Relaxed structures: CdZnSi2SbP3

Hydrostatic pressure was applied to CdZnSi2SbP3. The atoms and the lattice relaxed at each pressure.

CdZnSi2SbP3 (P1), at 2 GPa, relaxed in HSE06 (our DFT code):
8
Lattice="-2.781 2.7909 5.3317 2.9122 -2.8188 5.4146 2.7933 2.8312 -5.3463" pbc="T T T"
P 1.605 1.51 -1.38
P 1.511 4.073 1.413
Si 0.13 2.899 2.746
Zn 2.77 -0.114 2.819
P 1.272 1.376 3.997
Cd -2.657 2.668 5.22
Si -0.024 0.081 5.305
Sb 1.451 -1.305 6.784

CdZnSi2SbP3 (P1), at 2 GPa, relaxed in PBEsol (our DFT code):
8
Lattice="-2.7578 2.7649 5.329 2.8775 -2.7948 5.4076 2.7724 2.8095 -5.3448" pbc="T T T"
P 1.566 1.506 -1.386
P 1.502 4.064 1.416
Si 0.126 2.877 2.739
Zn 2.733 -0.117 2.826
P 1.281 1.36 3.989
Cd -2.624 2.64 5.207
Si -0.03 0.085 5.302
Sb 1.425 -1.326 6.78

CdZnSi2SbP3 (P1), at 2 GPa, relaxed in r2SCAN (our DFT code):
8
Lattice="-2.7751 2.782 5.3411 2.899 -2.814 5.4227 2.7899 2.8289 -5.358" pbc="T T T"
P 1.589 1.514 -1.387
P 1.514 4.074 1.421
Si 0.128 2.895 2.749
Zn 2.759 -0.112 2.824
P 1.274 1.366 3.999
Cd -2.647 2.655 5.225
Si -0.029 0.081 5.314
Sb 1.439 -1.318 6.796

CdZnSi2SbP3 (P1), at 4 GPa, relaxed in HSE06 (our DFT code):
8
Lattice="-2.7606 2.7685 5.2912 2.8898 -2.7972 5.3735 2.7742 2.8109 -5.3063" pbc="T T T"
P 1.59 1.502 -1.371
P 1.503 4.047 1.405
Si 0.128 2.878 2.723
Zn 2.749 -0.113 2.804
P 1.265 1.365 3.966
Cd -2.634 2.643 5.174
Si -0.025 0.081 5.266
Sb 1.439 -1.302 6.733

CdZnSi2SbP3 (P1), at 4 GPa, relaxed in PBEsol (our DFT code):
8
Lattice="-2.7379 2.7425 5.2881 2.8561 -2.7734 5.3664 2.7537 2.7893 -5.3044" pbc="T T T"
P 1.552 1.5 -1.377
P 1.494 4.036 1.407
Si 0.124 2.856 2.716
Zn 2.711 -0.115 2.81
P 1.272 1.351 3.957
Cd -2.6 2.615 5.16
Si -0.03 0.084 5.263
Sb 1.414 -1.323 6.728

CdZnSi2SbP3 (P1), at 4 GPa, relaxed in r2SCAN (our DFT code):
8
Lattice="-2.7547 2.7596 5.3013 2.8766 -2.7924 5.3822 2.7708 2.8086 -5.3186" pbc="T T T"
P 1.574 1.507 -1.378
P 1.506 4.048 1.413
Si 0.127 2.874 2.726
Zn 2.738 -0.11 2.808
P 1.266 1.356 3.968
Cd -2.623 2.63 5.18
Si -0.03 0.081 5.276
Sb 1.428 -1.314 6.745

CdZnSi2SbP3 (P1), at 6 GPa, relaxed in HSE06 (our DFT code):
8
Lattice="-2.7422 2.7479 5.254 2.87 -2.7777 5.3361 2.757 2.7925 -5.2697" pbc="T T T"
P 1.576 1.495 -1.363
P 1.496 4.023 1.397
Si 0.126 2.858 2.702
Zn 2.729 -0.112 2.79
P 1.257 1.356 3.937
Cd -2.613 2.62 5.132
Si -0.025 0.08 5.23
Sb 1.429 -1.3 6.686

CdZnSi2SbP3 (P1), at 6 GPa, relaxed in PBEsol (our DFT code):
8
Lattice="-2.7203 2.7221 5.2504 2.8372 -2.7543 5.3286 2.7369 2.771 -5.2674" pbc="T T T"
P 1.539 1.494 -1.369
P 1.488 4.01 1.4
Si 0.12 2.836 2.695
Zn 2.691 -0.113 2.796
P 1.263 1.344 3.929
Cd -2.577 2.591 5.117
Si -0.029 0.083 5.227
Sb 1.405 -1.322 6.679

CdZnSi2SbP3 (P1), at 6 GPa, relaxed in r2SCAN (our DFT code):
8
Lattice="-2.7364 2.7392 5.2646 2.8568 -2.7729 5.3453 2.7536 2.7903 -5.2824" pbc="T T T"
P 1.56 1.5 -1.37
P 1.499 4.023 1.406
Si 0.124 2.855 2.706
Zn 2.718 -0.108 2.794
P 1.258 1.347 3.939
Cd -2.601 2.606 5.138
Si -0.03 0.08 5.24
Sb 1.418 -1.312 6.698

CdZnSi2SbP3 (P1), at 8 GPa, relaxed in HSE06 (our DFT code):
8
Lattice="-2.7256 2.7289 5.2194 2.8523 -2.7598 5.3015 2.7413 2.7756 -5.2357" pbc="T T T"
P 1.563 1.49 -1.355
P 1.49 4 1.39
Si 0.124 2.841 2.682
Zn 2.711 -0.11 2.777
P 1.25 1.349 3.91
Cd -2.593 2.598 5.092
Si -0.024 0.079 5.197
Sb 1.42 -1.298 6.641

CdZnSi2SbP3 (P1), at 8 GPa, relaxed in PBEsol (our DFT code):
8
Lattice="-2.7044 2.7032 5.2152 2.8203 -2.7369 5.2937 2.7216 2.7542 -5.2331" pbc="T T T"
P 1.527 1.49 -1.363
P 1.482 3.984 1.394
Si 0.116 2.819 2.675
Zn 2.671 -0.109 2.784
P 1.254 1.338 3.904
Cd -2.554 2.567 5.077
Si -0.027 0.081 5.194
Sb 1.398 -1.323 6.633

CdZnSi2SbP3 (P1), at 8 GPa, relaxed in LDA (CP2K):
8
Lattice="-2.6882 2.6885 5.1935 2.8006 -2.7211 5.2697 2.7039 2.7369 -5.2108" pbc="T T T"
P 1.52 1.48 -1.359
P 1.471 3.955 1.386
Si 0.115 2.799 2.663
Zn 2.656 -0.11 2.764
P 1.248 1.325 3.883
Cd -2.548 2.566 5.068
Si -0.027 0.08 5.17
Sb 1.382 -1.31 6.606
